MgHgPt3Si (R3m)

This crystal was built from Mg2Pt3Si (R-3m) by replacing 50% of the Mg by Zn in an ordered pattern, then replacing Zn by Hg.

r2SCAN: meta-GGA DFT (our DFT code), gave the structure
HSE06: hybrid DFT (our DFT code), relaxed for itself
PET-OMAD-S: machine-learned potential, relaxed for itself

Computing times, on virtual CPUs of a shared AMD EPYC server
Method | k-points | One run
r2SCAN (our DFT code) | 9×9×9 | 71 s on 1 CPU
r2SCAN (VASP) | 9×9×9 | not given
v2-sregTM (VASP) | 9×9×9 | not given
r2SCAN+D3(BJ) (our DFT code) | 9×9×9 | 38 s on 1 CPU
HSE06 (our DFT code) | 9×9×9 | 62 s on 8 CPUs
PET-OMAD-S | n/a | under 1 s on 1 CPU
One run is the wall time to compute the 6-atom cell from scratch, at fixed geometry with those k-points, plus any analysis of its bands, orbitals and charges, which differs between methods.

HSE06 tends to make a metal's bands too wide and its moments too large, so a GGA is often nearer to measurement. The density of states is a broadened average over interpolated bands, and can be 20% or more from the value at the Fermi level itself.

data_MgHgPt3Si
_symmetry_space_group_name_H-M 'R3m'
_symmetry_Int_Tables_number 160
_cell_length_a 5.501
_cell_length_b 5.501
_cell_length_c 11.302
_cell_angle_alpha 90
_cell_angle_beta 90
_cell_angle_gamma 120
loop_
_atom_site_label
_atom_site_fract_x
_atom_site_fract_y
_atom_site_fract_z
Mg1 0 0 0.3742
Hg1 0 0 0.62
Si1 0 0 0.0015
Pt1 0.3332 0.1666 0.1681

Property | r2SCAN | HSE06 | PET-OMAD-S
Formation energy (eV/atom) | −0.578 | −0.695 | −0.580
Volume per atom (Å³) | 16.46 | 16.37 | 16.20
Bulk modulus (GPa) | n/a | n/a | 169
Density of states at E_F (states/eV per atom) | 0.18 | 0.14 | n/a

It has no band gap in r2SCAN. It has none in HSE06 either.

At 0 K, PET-OMAD-S finds it unstable, with imaginary vibration at the zone centre (down to 44i cm⁻¹).